Relaxed structures: In7GaAs8

In In7GaAs8, one As atom in 16 (site 5 of 6) was replaced by N or Se. All runs used one cell of 32 atoms, in which the atoms and the lattice relaxed.

In7GaAs8 (Pmm2), relaxed in r2SCAN (VASP):
{"group": "Pmm2", "cell": {"a": 4.282, "b": 8.568, "c": 12.097}, "sites": [["As", "1c", 0.5, 0, 0.2499], ["As", "1c", 0.5, 0, 0.755], ["As", "1d", 0.5, 0.5, 0.2362], ["As", "1d", 0.5, 0.5, 0.7497], ["As", "2g", 0, 0.2507, 0.4978], ["As", "2g", 0, 0.2614, 0.0072], ["Ga", "1b", 0, 0.5, 0.1242], ["In", "1a", 0, 0, 0.125], ["In", "1a", 0, 0, 0.6259], ["In", "1b", 0, 0.5, 0.6241], ["In", "2h", 0.5, 0.2544, 0.8795], ["In", "2h", 0.5, 0.2546, 0.3705]]}

N substituting for As (site 5 of 6) in In7GaAs8 (Pmm2), 1 in 16, relaxed in r2SCAN (VASP):
32
Lattice="8.472 0 0 0 -8.506 0 -4.236 0 -11.8785" pbc="T T T"
In -2.118 -6.269 -10.59
In -2.118 -2.237 -10.59
In 2.118 -6.394 -10.397
In 2.118 -2.112 -10.397
As -2.118 0 -9.117
As -2.118 -4.253 -8.943
As 2.118 -4.253 -8.901
As 2.118 0 -8.808
In -0.006 -4.253 -7.404
In 4.242 -4.253 -7.404
In -0.119 0 -7.358
In 4.355 0 -7.358
As -0.073 -6.331 -5.833
As 4.309 -6.331 -5.833
As -0.073 -2.175 -5.833
As 4.309 -2.175 -5.833
In 2.118 -6.301 -4.392
In 2.118 -2.205 -4.392
In 6.354 -6.087 -4.163
In 6.354 -2.419 -4.163
As 2.118 0 -2.987
As 6.354 0 -3.02
As 2.118 -4.253 -2.757
N 6.354 -4.253 -2.785
Ga -0.366 -4.253 -1.67
Ga 4.602 -4.253 -1.67
In -0.021 0 -1.502
In 4.257 0 -1.502
As 4.319 -6.239 -0.174
As 8.388 -6.239 -0.174
As 4.319 -2.267 -0.174
As 8.388 -2.267 -0.174

N substituting for As (site 5 of 6) in In7GaAs8 (Pmm2), 1 in 16, relaxed in PBEsol (VASP):
32
Lattice="8.4508 0 0 0 -8.4848 0 -4.2254 0 -11.8209" pbc="T T T"
In -2.113 -6.25 -10.544
In -2.113 -2.235 -10.544
In 2.113 -6.385 -10.345
In 2.113 -2.1 -10.345
As -2.113 0 -9.082
As -2.113 -4.242 -8.897
As 2.113 -4.242 -8.864
As 2.113 0 -8.753
In -0.003 -4.242 -7.369
In 4.228 -4.242 -7.369
In -0.125 0 -7.319
In 4.351 0 -7.319
As -0.073 -6.315 -5.802
As 4.298 -6.315 -5.802
As -0.073 -2.17 -5.802
As 4.298 -2.17 -5.802
In 2.113 -6.278 -4.364
In 2.113 -2.207 -4.364
In 6.338 -6.065 -4.142
In 6.338 -2.42 -4.142
As 2.113 0 -2.975
As 6.338 0 -3.016
N 6.338 -4.242 -2.775
As 2.113 -4.242 -2.719
Ga -0.374 -4.242 -1.671
Ga 4.6 -4.242 -1.671
In -0.023 0 -1.496
In 4.249 0 -1.496
As 4.31 -6.223 -0.176
As 8.366 -6.223 -0.176
As 4.31 -2.262 -0.176
As 8.366 -2.262 -0.176

Se substituting for As (site 5 of 6) in In7GaAs8 (Pmm2), 1 in 16, relaxed in r2SCAN (VASP):
32
Lattice="8.6573 0 0 0 -8.5699 0 -4.3287 0 -12.1154" pbc="T T T"
In -2.164 -6.399 -10.656
In 2.164 -6.388 -10.654
In -2.164 -2.171 -10.656
In 2.164 -2.182 -10.654
As -2.164 -4.285 -9.086
As 2.164 -4.285 -9.073
As -2.164 0 -9.129
As 2.164 0 -9.142
In -0.007 -4.285 -7.577
In 4.336 -4.285 -7.577
In 0.003 0 -7.598
In 4.326 0 -7.598
As 0.015 -6.418 -6.031
As 4.314 -6.418 -6.031
As 0.015 -2.152 -6.031
As 4.314 -2.152 -6.031
In 6.493 -6.462 -4.555
In 6.493 -2.108 -4.555
In 2.164 -6.394 -4.486
In 2.164 -2.176 -4.486
As 2.164 0 -3.017
As 6.493 0 -2.98
As 2.164 -4.285 -2.874
Se 6.493 -4.285 -2.86
Ga 0.086 -4.285 -1.489
Ga 4.242 -4.285 -1.489
In 0.02 0 -1.5
In 4.309 0 -1.5
As -0.002 -6.327 -0.076
As 4.331 -6.327 -0.076
As -0.002 -2.243 -0.076
As 4.331 -2.243 -0.076

Se substituting for As (site 5 of 6) in In7GaAs8 (Pmm2), 1 in 16, relaxed in PBEsol (VASP):
32
Lattice="8.6308 0 0 0 -8.5473 0 -4.3154 0 -12.0654" pbc="T T T"
In -2.158 -6.38 -10.616
In 2.158 -6.373 -10.606
In -2.158 -2.167 -10.616
In 2.158 -2.175 -10.606
As -2.158 -4.274 -9.05
As -2.158 0 -9.099
As 2.158 0 -9.1
As 2.158 -4.274 -9.033
In -0.002 0 -7.567
In 4.317 0 -7.567
In -0.009 -4.274 -7.545
In 4.324 -4.274 -7.545
As 0.015 -6.403 -6.007
As 4.301 -6.403 -6.007
As 0.015 -2.144 -6.007
As 4.301 -2.144 -6.007
In 2.158 -6.377 -4.469
In 6.473 -6.443 -4.533
In 2.158 -2.17 -4.469
In 6.473 -2.104 -4.533
As 2.158 0 -3.005
As 6.473 0 -2.963
As 2.158 -4.274 -2.864
Se 6.473 -4.274 -2.848
Ga 0.082 -4.274 -1.485
Ga 4.234 -4.274 -1.485
In 0.021 0 -1.491
In 4.294 0 -1.491
As -0.005 -6.311 -0.075
As 4.32 -6.311 -0.075
As -0.005 -2.236 -0.075
As 4.32 -2.236 -0.075
